Relaxed structures: CdZn3STe3

In CdZn3STe3, one Cd atom in 4 was replaced by Au or Hg. All runs used one cell of 32 atoms, in which the atoms and the lattice relaxed.

CdZn3STe3 (Pm), relaxed in r2SCAN:
{"group": "Pm", "cell": {"a": 7.002, "b": 4.284, "c": 7.385, "beta": 90.37}, "sites": [["Cd", "1a", 0.5088, 0, 0.3124], ["S", "1b", 0.6319, 0.5, 0.1539], ["Te", "1a", 0.1042, 0, 0.3264], ["Te", "1a", 0.632, 0, 0.6803], ["Te", "1b", 0.1341, 0.5, 0.8398], ["Zn", "1a", 0.0083, 0, 0.6704], ["Zn", "1b", 0.5135, 0.5, 0.8569], ["Zn", "1b", 0.9671, 0.5, 0.1599]]}

CdZn3STe3 (Pm), relaxed in PBEsol:
{"group": "Pm", "cell": {"a": 6.944, "b": 4.247, "c": 7.323, "beta": 90.3}, "sites": [["Cd", "1a", 0.5086, 0, 0.3124], ["S", "1b", 0.6311, 0.5, 0.1548], ["Te", "1a", 0.1047, 0, 0.326], ["Te", "1a", 0.632, 0, 0.6795], ["Te", "1b", 0.1342, 0.5, 0.84], ["Zn", "1a", 0.0089, 0, 0.6701], ["Zn", "1b", 0.5137, 0.5, 0.8569], ["Zn", "1b", 0.9667, 0.5, 0.1602]]}

CdZn3STe3 (Pm), relaxed in r2SCAN+D3(BJ):
{"group": "Pm", "cell": {"a": 6.964, "b": 4.257, "c": 7.34, "beta": 90.37}, "sites": [["Cd", "1a", 0.5086, 0, 0.3122], ["S", "1b", 0.6318, 0.5, 0.154], ["Te", "1a", 0.1044, 0, 0.3265], ["Te", "1a", 0.632, 0, 0.68], ["Te", "1b", 0.1343, 0.5, 0.84], ["Zn", "1a", 0.0084, 0, 0.6705], ["Zn", "1b", 0.5134, 0.5, 0.8566], ["Zn", "1b", 0.9671, 0.5, 0.1601]]}

CdZn3STe3 (Pm), relaxed in HSE06:
{"group": "Pm", "cell": {"a": 7.026, "b": 4.303, "c": 7.42, "beta": 90.32}, "sites": [["Cd", "1a", 0.5091, 0, 0.3126], ["S", "1b", 0.6308, 0.5, 0.155], ["Te", "1a", 0.1055, 0, 0.3263], ["Te", "1a", 0.6316, 0, 0.679], ["Te", "1b", 0.1336, 0.5, 0.8399], ["Zn", "1a", 0.0085, 0, 0.67], ["Zn", "1b", 0.5138, 0.5, 0.8567], ["Zn", "1b", 0.9671, 0.5, 0.1605]]}

Au substituting for Cd in CdZn3STe3 (Pm), 1 in 4, relaxed in r2SCAN:
32
Lattice="-6.9824 0 -7.3431 7.0363 0 -7.3942 -7.0094 -8.4849 0.0255" pbc="T T T"
S -2.526 -2.124 -13.599
Cd -3.379 -4.284 -12.439
Te 0.838 0 -12.327
Zn -6.925 -4.242 -9.777
Zn 0.085 -4.243 -9.803
Zn 0.083 0 -9.828
Te 4.442 0 -9.838
Te -2.542 -4.24 -9.717
Te -2.542 0 -9.714
Te -6.021 -6.368 -8.519
Te -6.03 -2.116 -8.512
Te 0.988 -2.116 -8.544
Zn -3.356 -6.4 -8.422
Zn -3.371 -2.113 -8.361
Zn 3.653 -2.085 -8.448
Zn -10.381 -6.372 -8.336
S -9.565 -6.409 -6.177
Zn -7.251 -6.367 -6.172
S -2.553 -6.361 -6.231
Zn -0.216 -6.389 -6.174
S -2.555 -2.076 -6.203
Zn -0.241 -2.118 -6.197
Zn -7.225 -2.096 -6.149
Cd -3.406 -4.201 -5.07
Au -3.503 0 -5.06
Cd 3.582 0 -5.076
Te 0.764 -4.244 -4.966
Te 0.758 0 -4.963
Te -6.246 -4.241 -4.94
Zn 0.018 0 -2.435
Te -2.569 -4.245 -2.348
Te -6.057 -6.369 -1.143

Au substituting for Cd in CdZn3STe3 (Pm), 1 in 4, relaxed in PBEsol:
32
Lattice="-6.9313 0 -7.2871 6.9733 0 -7.3269 -6.9523 -8.4044 0.0199" pbc="T T T"
S -2.523 -2.101 -13.479
Cd -3.365 -4.238 -12.334
Te 0.849 0 -12.229
Zn 0.078 0 -9.756
Te 4.392 0 -9.767
Zn -6.873 -4.201 -9.704
Zn 0.079 -4.203 -9.724
Te -2.53 -4.203 -9.642
Te -2.528 0 -9.637
Te -5.978 -6.309 -8.45
Te 0.974 -2.095 -8.47
Zn -3.336 -6.344 -8.35
Te -5.987 -2.095 -8.441
Zn 3.616 -2.06 -8.37
Zn -10.304 -6.308 -8.274
Zn -3.352 -2.097 -8.294
S -2.544 -6.303 -6.172
S -9.502 -6.353 -6.123
Zn -7.201 -6.303 -6.126
Zn -0.224 -6.337 -6.118
Zn -7.176 -2.067 -6.098
S -2.55 -2.052 -6.143
Zn -0.249 -2.101 -6.146
Cd -3.386 -4.167 -5.027
Au -3.435 0 -5.045
Cd 3.54 0 -5.025
Te -6.196 -4.198 -4.909
Te 0.757 -4.207 -4.929
Te 0.744 0 -4.922
Zn 0.013 0 -2.413
Te -2.551 -4.202 -2.335
Te -6.008 -6.309 -1.134

Au substituting for Cd in CdZn3STe3 (Pm), 1 in 4, relaxed in r2SCAN+D3(BJ):
32
Lattice="-6.9465 0 -7.2993 6.9994 0 -7.3495 -6.973 -8.4262 0.0251" pbc="T T T"
S -2.515 -2.11 -13.517
Cd -3.365 -4.255 -12.364
Te 0.832 0 -12.253
Zn 0.081 0 -9.768
Te 4.42 0 -9.783
Zn -6.889 -4.213 -9.719
Te -2.529 -4.21 -9.661
Zn 0.084 -4.213 -9.744
Te -2.529 0 -9.657
Te -5.987 -6.325 -8.466
Te -5.997 -2.102 -8.459
Te 0.985 -2.102 -8.491
Zn -3.34 -6.357 -8.373
Zn 3.633 -2.069 -8.398
Zn -10.329 -6.327 -8.287
Zn -3.356 -2.099 -8.312
S -2.542 -6.316 -6.192
S -2.541 -2.06 -6.165
Zn -0.239 -2.103 -6.16
S -9.514 -6.366 -6.14
Zn -7.212 -6.323 -6.135
Zn -0.217 -6.345 -6.138
Zn -7.19 -2.081 -6.112
Cd -3.392 -4.172 -5.039
Au -3.487 0 -5.036
Cd 3.563 0 -5.045
Te -6.212 -4.211 -4.91
Te 0.761 -4.215 -4.936
Te 0.756 0 -4.931
Zn 0.018 0 -2.42
Te -2.556 -4.216 -2.336
Te -6.023 -6.325 -1.135

Hg substituting for Cd in CdZn3STe3 (Pm), 1 in 4, relaxed in r2SCAN:
32
Lattice="-6.9855 0 -7.364 7.0285 0 -7.4047 -7.007 -8.571 0.0204" pbc="T T T"
S -2.539 -2.144 -13.628
Cd -3.398 -4.295 -12.461
Te 0.722 0 -12.362
Zn -6.919 -4.285 -9.802
Zn 0.088 -4.286 -9.822
Zn 0.08 0 -9.806
Te -2.547 -4.283 -9.743
Te -2.553 0 -9.739
Te 4.479 0 -9.738
Te -6.039 -6.427 -8.553
Te -6.035 -2.145 -8.553
Te 0.968 -2.144 -8.574
Zn 3.623 -2.152 -8.455
Zn -10.384 -6.429 -8.405
Zn -3.384 -6.419 -8.434
Zn -3.377 -2.142 -8.425
S -9.562 -6.43 -6.222
Zn -7.221 -6.43 -6.184
S -2.561 -6.427 -6.244
Zn -0.214 -6.41 -6.214
Zn -7.221 -2.161 -6.193
S -2.555 -2.141 -6.242
Zn -0.214 -2.141 -6.204
Cd -3.42 -4.276 -5.076
Cd 3.58 0 -5.091
Te -6.255 -4.289 -4.959
Te 0.752 -4.282 -4.979
Hg -3.504 0 -4.993
Te 0.749 0 -4.984
Te -2.568 -4.288 -2.359
Zn 0.089 0 -2.443
Te -6.056 -6.426 -1.168

Hg substituting for Cd in CdZn3STe3 (Pm), 1 in 4, relaxed in PBEsol:
32
Lattice="-6.931 0 -7.3068 6.9652 0 -7.3393 -6.9481 -8.4989 0.0162" pbc="T T T"
S -2.532 -2.126 -13.508
Cd -3.379 -4.257 -12.356
Te 0.716 0 -12.262
Zn 0.086 -4.25 -9.744
Zn -6.862 -4.249 -9.727
Te -2.531 -4.247 -9.667
Te -2.537 0 -9.663
Zn 0.078 0 -9.729
Te 4.434 0 -9.66
Te -5.993 -6.373 -8.485
Te -5.989 -2.126 -8.484
Te 0.955 -2.126 -8.501
Zn -3.359 -6.367 -8.364
Zn -3.353 -2.125 -8.357
Zn 3.589 -2.132 -8.38
Zn -10.301 -6.374 -8.341
S -9.492 -6.376 -6.168
S -2.549 -6.373 -6.185
Zn -0.219 -6.36 -6.159
S -2.544 -2.123 -6.184
Zn -0.218 -2.124 -6.152
Zn -7.166 -6.375 -6.136
Zn -7.167 -2.139 -6.143
Cd -3.396 -4.242 -5.033
Hg -3.464 0 -4.966
Cd 3.546 0 -5.045
Te -6.203 -4.252 -4.925
Te 0.745 -4.247 -4.941
Te 0.743 0 -4.946
Zn 0.088 0 -2.424
Te -2.548 -4.251 -2.344
Te -6.006 -6.372 -1.161

Hg substituting for Cd in CdZn3STe3 (Pm), 1 in 4, relaxed in r2SCAN+D3(BJ):
32
Lattice="-6.9478 0 -7.3185 6.9896 0 -7.3581 -6.9687 -8.5163 0.0198" pbc="T T T"
S -2.527 -2.131 -13.541
Cd -3.382 -4.269 -12.383
Te 0.717 0 -12.285
Zn 0.088 -4.259 -9.761
Zn -6.881 -4.257 -9.742
Te -2.533 -4.255 -9.684
Te -2.539 0 -9.68
Zn 0.08 0 -9.746
Te 4.454 0 -9.678
Te -6.005 -6.386 -8.5
Te -6.001 -2.131 -8.499
Te 0.964 -2.13 -8.52
Zn -10.329 -6.388 -8.354
Zn -3.367 -6.378 -8.383
Zn -3.36 -2.128 -8.374
Zn 3.602 -2.138 -8.402
S -9.511 -6.391 -6.182
S -2.548 -6.385 -6.203
Zn -0.215 -6.369 -6.174
Zn -7.183 -2.147 -6.155
S -2.542 -2.125 -6.201
Zn -0.213 -2.127 -6.165
Zn -7.182 -6.389 -6.145
Cd 3.559 0 -5.059
Cd -3.403 -4.248 -5.044
Hg -3.486 0 -4.965
Te 0.746 0 -4.953
Te -6.22 -4.261 -4.929
Te 0.748 -4.255 -4.949
Zn 0.088 0 -2.427
Te -2.554 -4.261 -2.345
Te -6.022 -6.385 -1.16

Hg substituting for Cd in CdZn3STe3 (Pm), 1 in 4, relaxed in HSE06:
32
Lattice="-7.0109 0 -7.4003 7.0478 0 -7.4353 -7.0293 -8.6078 0.0175" pbc="T T T"
S -2.56 -2.153 -13.682
Cd -3.413 -4.312 -12.514
Te 0.74 0 -12.42
Zn -6.943 -4.304 -9.853
Zn 0.086 -4.304 -9.871
Zn 0.08 0 -9.857
Te -2.563 -4.3 -9.795
Te -2.567 0 -9.793
Te 4.482 0 -9.794
Te -6.066 -6.455 -8.594
Te -6.063 -2.153 -8.595
Te 0.963 -2.153 -8.611
Zn -3.397 -6.447 -8.474
Zn 3.633 -2.161 -8.492
Zn -3.391 -2.15 -8.464
Zn -10.42 -6.458 -8.447
S -2.578 -6.455 -6.265
S -2.577 -2.148 -6.26
S -9.607 -6.46 -6.242
Zn -7.249 -6.458 -6.211
Zn -0.216 -6.441 -6.238
Zn -7.246 -2.167 -6.22
Zn -0.22 -2.15 -6.228
Cd -3.432 -4.296 -5.096
Cd 3.592 0 -5.11
Te -6.27 -4.307 -4.987
Te 0.759 -4.301 -5.004
Hg -3.505 0 -5.02
Te 0.759 0 -5.009
Zn 0.087 0 -2.458
Te -2.581 -4.307 -2.377
Te -6.081 -6.454 -1.177
